Relaxed structures: TaNiB2

Films of TaNiB2 with (001) faces were cut to different thicknesses. Each has the bulk's composition, and bare surfaces. The in-plane lattice was held at the bulk's, and all atoms relaxed.

TaNiB2 (Pnma), relaxed in r2SCAN (VASP):
{"group": "Pnma", "cell": {"a": 5.999, "b": 3.108, "c": 8.14}, "sites": [["B", "4c", 0.1715, 0.25, 0.1683], ["B", "4c", 0.2409, 0.25, 0.5757], ["Ni", "4c", 0.0003, 0.25, 0.3843], ["Ta", "4c", 0.1331, 0.25, 0.8673]]}

TaNiB2 (Pnma), relaxed in PBEsol (Quantum ESPRESSO):
{"group": "Pnma", "cell": {"a": 5.975, "b": 3.101, "c": 8.109}, "sites": [["B", "4c", 0.1714, 0.25, 0.1682], ["B", "4c", 0.2411, 0.25, 0.5755], ["Ni", "4c", 0.0006, 0.25, 0.3842], ["Ta", "4c", 0.1331, 0.25, 0.8671]]}

The (001) surface of TaNiB2 (Pnma), 4.1 Å film, relaxed in r2SCAN (VASP):
8
Lattice="5.9989 0 0 0 3.1077 0 0 0 15.83" pbc="T T F"
B 1.475 0.777 6.528
Ni 5.986 2.331 6.675
B 2.029 2.331 6.933
Ta 3.721 0.777 7.17
Ta 0.721 0.777 8.66
B 5.028 2.331 8.897
Ni 2.986 2.331 9.155
B 4.474 0.777 9.302

The (001) surface of TaNiB2 (Pnma), 4.1 Å film, relaxed in PBEsol (Quantum ESPRESSO):
8
Lattice="5.9749 0 0 0 3.1012 0 0 0 15.83" pbc="T T F"
B 1.468 0.775 6.541
Ni 5.954 2.326 6.702
B 2.014 2.326 7.01
Ta 3.722 0.775 7.161
Ta 0.735 0.775 8.669
B 5.001 2.326 8.82
Ni 2.966 2.326 9.128
B 4.455 0.775 9.289

The (001) surface of TaNiB2 (Pnma), 8.1 Å film, relaxed in r2SCAN (VASP):
16
Lattice="5.9989 0 0 0 3.1077 0 0 0 19.8856" pbc="T T F"
B 1.532 0.777 6.565
Ni 0.08 2.331 6.762
B 2.114 2.331 6.94
Ta 3.847 0.777 7.089
B 4.994 2.331 8.578
Ta 0.789 0.777 8.85
Ni 2.993 2.331 9.016
B 4.458 0.777 9.341
B 1.541 2.331 10.545
Ni 3.006 0.777 10.87
Ta 5.209 2.331 11.036
B 1.005 0.777 11.308
Ta 2.152 2.331 12.796
B 3.884 0.777 12.946
Ni 5.919 0.777 13.124
B 4.467 2.331 13.32

The (001) surface of TaNiB2 (Pnma), 8.1 Å film, relaxed in PBEsol (Quantum ESPRESSO):
16
Lattice="5.9749 0 0 0 3.1012 0 0 0 19.8856" pbc="T T F"
B 1.517 0.775 6.577
Ni 0.069 2.326 6.778
B 2.096 2.326 6.986
Ta 3.829 0.775 7.101
B 4.97 2.326 8.581
Ta 0.789 0.775 8.851
Ni 2.974 2.326 9.018
B 4.442 0.775 9.344
B 1.533 2.326 10.541
Ni 3.001 0.775 10.868
Ta 5.186 2.326 11.034
B 1.005 0.775 11.304
Ta 2.146 2.326 12.784
B 3.879 0.775 12.899
Ni 5.906 0.775 13.108
B 4.458 2.326 13.308

The (001) surface of TaNiB2 (Pnma), 12.2 Å film, relaxed in r2SCAN (VASP):
24
Lattice="5.9989 0 0 0 3.1077 0 0 0 23.9411" pbc="T T F"
B 1.509 0.777 6.556
Ni 0.069 2.331 6.76
B 2.102 2.331 6.914
Ta 3.834 0.777 7.067
B 4.96 2.331 8.562
Ta 0.748 0.777 8.863
Ni 2.96 2.331 8.988
B 4.413 0.777 9.316
B 1.504 2.331 10.53
Ni 2.967 0.777 10.865
Ta 5.154 2.331 11.036
B 0.988 0.777 11.295
B 3.987 0.777 12.646
Ta 2.154 2.331 12.905
Ni 5.967 0.777 13.076
B 4.503 2.331 13.411
B 1.413 0.777 14.625
Ni 5.96 2.331 14.954
Ta 3.748 0.777 15.078
B 1.96 2.331 15.379
Ta 0.835 0.777 16.874
B 5.102 2.331 17.027
Ni 3.068 2.331 17.181
B 4.509 0.777 17.385

The (001) surface of TaNiB2 (Pnma), 12.2 Å film, relaxed in PBEsol (Quantum ESPRESSO):
24
Lattice="5.9749 0 0 0 3.1012 0 0 0 23.9411" pbc="T T F"
B 1.496 0.775 6.581
Ni 0.057 2.326 6.787
B 2.083 2.326 6.975
Ta 3.813 0.775 7.093
B 4.939 2.326 8.578
Ta 0.755 0.775 8.87
Ni 2.946 2.326 9.006
B 4.402 0.775 9.333
B 1.501 2.326 10.538
Ni 2.961 0.775 10.873
Ta 5.14 2.326 11.039
B 0.988 0.775 11.299
B 3.975 0.775 12.642
Ta 2.153 2.326 12.902
Ni 5.948 0.775 13.068
B 4.488 2.326 13.403
B 1.415 0.775 14.609
Ni 5.934 2.326 14.935
Ta 3.743 0.775 15.071
B 1.952 2.326 15.364
Ta 0.826 0.775 16.848
B 5.071 2.326 16.966
Ni 3.045 2.326 17.154
B 4.484 0.775 17.36
